Relaxed structures: Tl3BS3

In Tl3BS3, one B atom in 4 was replaced by Al or Co. All runs used one cell of 28 atoms, in which the atoms and the lattice relaxed.

Tl3BS3 (P21/m), relaxed in r2SCAN+rVV10:
{"group": "P2_1/m", "cell": {"a": 5.386, "b": 9.749, "c": 6.653, "beta": 97.55}, "sites": [["B", "2e", 0.3907, 0.75, 0.2602], ["S", "2e", 0.3211, 0.25, 0.5631], ["S", "4f", 0.2488, 0.5876, 0.1713], ["Tl", "2e", 0.1837, 0.25, 0.026], ["Tl", "4f", 0.2684, 0.5543, 0.672]]}

Al substituting for B in Tl3BS3 (P21/m), 1 in 4, relaxed in r2SCAN+rVV10:
28
Lattice="-4.5293 0 -6.621 6.3542 0 -6.5637 0 -9.8927 0" pbc="T T T"
Tl -0.014 -4.425 -11.06
Tl -0.014 -0.522 -11.06
S -0.376 -7.42 -10.353
S 2.73 -2.473 -9.609
Tl 2.653 -9.351 -8.787
Tl 2.653 -5.488 -8.787
B -1 -2.473 -8.298
Al 4.473 -2.473 -8.341
S -0.319 -4.053 -7.685
S -0.319 -0.893 -7.685
S 5.268 -4.341 -7.627
S 5.268 -0.606 -7.627
Tl -0.064 -7.42 -6.815
Tl 5.431 -7.42 -6.681
Tl 1.79 -2.473 -6.471
Tl -3.514 -2.473 -6.37
S 2.066 -9.003 -5.49
S 2.066 -5.836 -5.49
S -3.244 -9.003 -5.434
S -3.244 -5.836 -5.434
B -2.546 -7.42 -4.862
B 2.752 -7.42 -4.898
Tl -0.763 -4.505 -4.451
Tl -0.763 -0.441 -4.451
S -1.133 -7.42 -3.715
S 2.166 -2.473 -2.876
Tl 1.772 -9.351 -2.115
Tl 1.772 -5.488 -2.115

Al substituting for B in Tl3BS3 (P21/m), 1 in 4, relaxed in rVV10:
28
Lattice="-4.5738 0 -6.6158 6.5285 0 -6.6351 0 -10.0608 0" pbc="T T T"
Tl 0.07 -4.499 -11.087
Tl 0.07 -0.531 -11.087
S -0.339 -7.546 -10.379
S 2.855 -2.515 -9.679
Tl 2.769 -9.506 -8.838
Tl 2.769 -5.585 -8.838
Al 4.622 -2.515 -8.408
B -0.952 -2.515 -8.327
S 5.436 -4.397 -7.688
S -0.264 -4.106 -7.715
S -0.264 -0.924 -7.715
S 5.436 -0.633 -7.688
Tl -0.052 -7.546 -6.872
Tl 5.557 -7.546 -6.765
Tl 1.905 -2.515 -6.465
Tl -3.511 -2.515 -6.351
S 2.142 -9.139 -5.539
S 2.142 -5.952 -5.539
S -3.278 -9.137 -5.436
S -3.278 -5.954 -5.436
B -2.568 -7.546 -4.864
B 2.831 -7.546 -4.943
Tl -0.738 -4.579 -4.469
Tl -0.738 -0.452 -4.469
S -1.138 -7.546 -3.719
S 2.252 -2.515 -2.921
Tl 1.816 -9.51 -2.137
Tl 1.816 -5.581 -2.137

Co substituting for B in Tl3BS3 (P21/m), 1 in 4, spin-polarized, relaxed in r2SCAN+rVV10:
28
Lattice="-4.5288 0 -6.6092 6.338 0 -6.5298 0 -9.8049 0" pbc="T T T"
Tl 0.011 -4.377 -11.026
Tl 0.011 -0.525 -11.026
S -0.357 -7.354 -10.303
S 2.696 -2.451 -9.622
Tl 2.618 -9.261 -8.746
Tl 2.618 -5.446 -8.746
B -0.978 -2.451 -8.283
Co 4.367 -2.451 -8.316
S -0.289 -4.033 -7.696
S -0.289 -0.869 -7.696
S 5.194 -4.278 -7.616
S 5.194 -0.624 -7.616
Tl -0.069 -7.354 -6.744
Tl 5.43 -7.354 -6.675
Tl -3.596 -2.451 -6.44
Tl 1.865 -2.451 -6.385
S -3.242 -8.938 -5.421
S 2.078 -8.934 -5.449
S -3.242 -5.769 -5.421
S 2.078 -5.773 -5.449
B 2.771 -7.354 -4.865
B -2.549 -7.354 -4.844
Tl -0.776 -4.389 -4.42
Tl -0.776 -0.513 -4.42
S -1.148 -7.354 -3.685
S 2.147 -2.451 -2.832
Tl 1.781 -9.266 -2.102
Tl 1.781 -5.441 -2.102

Co substituting for B in Tl3BS3 (P21/m), 1 in 4, spin-polarized, relaxed in rVV10:
28
Lattice="-4.5822 0 -6.61 6.4923 0 -6.585 0 -9.9663 0" pbc="T T T"
Tl 0.086 -4.453 -11.057
Tl 0.086 -0.53 -11.057
S -0.34 -7.475 -10.326
S 2.791 -2.492 -9.712
Tl 2.702 -9.406 -8.785
Tl 2.702 -5.543 -8.785
Co 4.455 -2.492 -8.366
B -0.93 -2.492 -8.307
S 5.323 -4.329 -7.67
S -0.23 -4.083 -7.726
S -0.23 -0.9 -7.726
S 5.323 -0.654 -7.67
Tl -0.07 -7.475 -6.791
Tl 5.539 -7.475 -6.754
Tl -3.622 -2.492 -6.435
Tl 1.988 -2.492 -6.367
S 2.14 -9.065 -5.483
S 2.14 -5.884 -5.483
S -3.277 -9.068 -5.428
S -3.277 -5.881 -5.428
B 2.838 -7.475 -4.897
B -2.576 -7.475 -4.848
Tl -0.765 -4.445 -4.429
Tl -0.765 -0.538 -4.429
S -1.164 -7.475 -3.685
S 2.228 -2.492 -2.849
Tl 1.823 -9.421 -2.117
Tl 1.823 -5.529 -2.117
